Relaxed structures: NbWIr3Co3

In NbWIr3Co3, one Co atom in 12 (site 2 of 2) was replaced by Mn, Ni or Zn. All runs used one cell of 32 atoms, in which the atoms and the lattice relaxed.

Mn substituting for Co (site 2 of 2) in NbWIr3Co3 (Amm2), 1 in 12, spin-polarized, relaxed in r2SCAN:
{"group": "Cmm2", "cell": {"a": 8.653, "b": 10.861, "c": 9.21}, "sites": [["Co", "2a", 0, 0, 0.1668], ["Co", "4e", 0, 0.2498, 0.6651], ["Co", "8f", 0.249, 0.1189, 0.0865], ["Co", "8f", 0.2492, 0.3684, 0.585], ["Ir", "4c", 0.25, 0.25, 0.3359], ["Ir", "4d", 0.2494, 0.5, 0.8364], ["Ir", "4e", 0, 0.1235, 0.9185], ["Ir", "4e", 0, 0.1266, 0.421], ["Ir", "4e", 0, 0.3735, 0.4181], ["Ir", "4e", 0, 0.3749, 0.9176], ["Mn", "2b", 0, 0.5, 0.1586], ["Nb", "2a", 0, 0, 0.6623], ["Nb", "2b", 0, 0.5, 0.6604], ["Nb", "4e", 0, 0.2451, 0.1611], ["W", "4c", 0.25, 0.25, 0.8283], ["W", "4d", 0.2451, 0, 0.331]]}

Mn substituting for Co (site 2 of 2) in NbWIr3Co3 (Amm2), 1 in 12, spin-polarized, relaxed in PBEsol:
{"group": "Cmm2", "cell": {"a": 8.534, "b": 10.729, "c": 9.166}, "sites": [["Co", "2a", 0, 0, 0.1622], ["Co", "4e", 0, 0.249, 0.6629], ["Co", "8f", 0.2498, 0.3824, 0.0849], ["Co", "8f", 0.2498, 0.367, 0.5855], ["Ir", "4c", 0.25, 0.25, 0.3364], ["Ir", "4d", 0.2494, 0.5, 0.837], ["Ir", "4e", 0, 0.1242, 0.9205], ["Ir", "4e", 0, 0.1259, 0.4211], ["Ir", "4e", 0, 0.3737, 0.422], ["Ir", "4e", 0, 0.3759, 0.9212], ["Mn", "2b", 0, 0.5, 0.1625], ["Nb", "2a", 0, 0, 0.6624], ["Nb", "2b", 0, 0.5, 0.6629], ["Nb", "4e", 0, 0.2509, 0.1631], ["W", "4c", 0.25, 0.25, 0.8251], ["W", "4d", 0.2478, 0.5, 0.3248]]}

Mn substituting for Co (site 2 of 2) in NbWIr3Co3 (Amm2), 1 in 12, spin-polarized, relaxed in HSE06:
{"group": "Cmm2", "cell": {"a": 8.717, "b": 10.881, "c": 9.263}, "sites": [["Co", "2a", 0, 0, 0.1681], ["Co", "4e", 0, 0.2499, 0.6667], ["Co", "8f", 0.2476, 0.1162, 0.0858], ["Co", "8f", 0.2495, 0.3665, 0.5845], ["Ir", "4c", 0.25, 0.25, 0.332], ["Ir", "4d", 0.2496, 0.5, 0.8322], ["Ir", "4e", 0, 0.1225, 0.9183], ["Ir", "4e", 0, 0.1275, 0.4199], ["Ir", "4e", 0, 0.373, 0.4165], ["Ir", "4e", 0, 0.376, 0.9174], ["Mn", "2b", 0, 0.5, 0.1609], ["Nb", "2a", 0, 0, 0.661], ["Nb", "2b", 0, 0.5, 0.6593], ["Nb", "4e", 0, 0.2443, 0.1604], ["W", "4c", 0.25, 0.25, 0.8337], ["W", "4d", 0.2451, 0, 0.3375]]}

Ni substituting for Co (site 2 of 2) in NbWIr3Co3 (Amm2), 1 in 12, spin-polarized, relaxed in r2SCAN:
{"group": "Cmm2", "cell": {"a": 8.634, "b": 10.83, "c": 9.206}, "sites": [["Co", "2a", 0, 0, 0.1659], ["Co", "4e", 0, 0.2506, 0.6653], ["Co", "8f", 0.2497, 0.3828, 0.085], ["Co", "8f", 0.2498, 0.1315, 0.5845], ["Ir", "4c", 0.25, 0.25, 0.3358], ["Ir", "4d", 0.2499, 0.5, 0.8351], ["Ir", "4e", 0, 0.1237, 0.9199], ["Ir", "4e", 0, 0.1262, 0.4199], ["Ir", "4e", 0, 0.3741, 0.419], ["Ir", "4e", 0, 0.376, 0.9203], ["Nb", "2a", 0, 0, 0.6616], ["Nb", "2b", 0, 0.5, 0.6611], ["Nb", "4e", 0, 0.2486, 0.1611], ["Ni", "2b", 0, 0.5, 0.1657], ["W", "4c", 0.25, 0.25, 0.8276], ["W", "4d", 0.2483, 0, 0.3298]]}

Ni substituting for Co (site 2 of 2) in NbWIr3Co3 (Amm2), 1 in 12, spin-polarized, relaxed in PBEsol:
{"group": "Cmm2", "cell": {"a": 8.536, "b": 10.748, "c": 9.146}, "sites": [["Co", "2a", 0, 0, 0.1632], ["Co", "4e", 0, 0.2503, 0.6631], ["Co", "8f", 0.249, 0.1177, 0.0854], ["Co", "8f", 0.2499, 0.1325, 0.5851], ["Ir", "4c", 0.25, 0.25, 0.3366], ["Ir", "4d", 0.2496, 0.5, 0.8372], ["Ir", "4e", 0, 0.1238, 0.9207], ["Ir", "4e", 0, 0.1261, 0.4212], ["Ir", "4e", 0, 0.3739, 0.421], ["Ir", "4e", 0, 0.3756, 0.9204], ["Nb", "2a", 0, 0, 0.6625], ["Nb", "2b", 0, 0.5, 0.6622], ["Nb", "4e", 0, 0.2489, 0.1619], ["Ni", "2b", 0, 0.5, 0.1637], ["W", "4c", 0.25, 0.25, 0.8249], ["W", "4d", 0.2483, 0, 0.326]]}

Zn substituting for Co (site 2 of 2) in NbWIr3Co3 (Amm2), 1 in 12, spin-polarized, relaxed in r2SCAN:
{"group": "Cmm2", "cell": {"a": 8.663, "b": 10.871, "c": 9.195}, "sites": [["Co", "2a", 0, 0, 0.1672], ["Co", "4e", 0, 0.2508, 0.6655], ["Co", "8f", 0.248, 0.1164, 0.0854], ["Co", "8f", 0.2498, 0.3675, 0.5846], ["Ir", "4c", 0.25, 0.25, 0.3349], ["Ir", "4d", 0.2491, 0.5, 0.8346], ["Ir", "4e", 0, 0.1235, 0.9191], ["Ir", "4e", 0, 0.1268, 0.4208], ["Ir", "4e", 0, 0.3729, 0.4189], ["Ir", "4e", 0, 0.3748, 0.9177], ["Nb", "2a", 0, 0, 0.6621], ["Nb", "2b", 0, 0.5, 0.6593], ["Nb", "4e", 0, 0.244, 0.16], ["W", "4c", 0.25, 0.25, 0.8286], ["W", "4d", 0.2438, 0, 0.335], ["Zn", "2b", 0, 0.5, 0.1611]]}

Zn substituting for Co (site 2 of 2) in NbWIr3Co3 (Amm2), 1 in 12, spin-polarized, relaxed in PBEsol:
{"group": "Cmm2", "cell": {"a": 8.569, "b": 10.779, "c": 9.144}, "sites": [["Co", "2a", 0, 0, 0.1636], ["Co", "4e", 0, 0.25, 0.6633], ["Co", "8f", 0.2468, 0.1189, 0.0869], ["Co", "8f", 0.2499, 0.1325, 0.5852], ["Ir", "4c", 0.25, 0.25, 0.3364], ["Ir", "4d", 0.2484, 0.5, 0.8374], ["Ir", "4e", 0, 0.1232, 0.9185], ["Ir", "4e", 0, 0.1267, 0.4216], ["Ir", "4e", 0, 0.3729, 0.4209], ["Ir", "4e", 0, 0.3742, 0.918], ["Nb", "2a", 0, 0, 0.6626], ["Nb", "2b", 0, 0.5, 0.6609], ["Nb", "4e", 0, 0.2447, 0.1608], ["W", "4c", 0.25, 0.25, 0.8255], ["W", "4d", 0.2446, 0, 0.3301], ["Zn", "2b", 0, 0.5, 0.1595]]}

Zn substituting for Co (site 2 of 2) in NbWIr3Co3 (Amm2), 1 in 12, spin-polarized, relaxed in HSE06 (doubtful):
{"group": "Cmm2", "cell": {"a": 8.717, "b": 10.959, "c": 9.216}, "sites": [["Co", "2a", 0, 0, 0.1663], ["Co", "4e", 0, 0.2527, 0.6645], ["Co", "8f", 0.2493, 0.1328, 0.5859], ["Co", "8f", 0.2494, 0.1162, 0.0857], ["Ir", "4c", 0.25, 0.25, 0.3342], ["Ir", "4d", 0.249, 0.5, 0.8314], ["Ir", "4e", 0, 0.123, 0.9154], ["Ir", "4e", 0, 0.1276, 0.4184], ["Ir", "4e", 0, 0.3732, 0.4159], ["Ir", "4e", 0, 0.375, 0.9179], ["Nb", "2a", 0, 0, 0.6581], ["Nb", "2b", 0, 0.5, 0.6587], ["Nb", "4e", 0, 0.244, 0.1577], ["W", "4c", 0.25, 0.25, 0.8367], ["W", "4d", 0.2458, 0, 0.342], ["Zn", "2b", 0, 0.5, 0.1623]]}
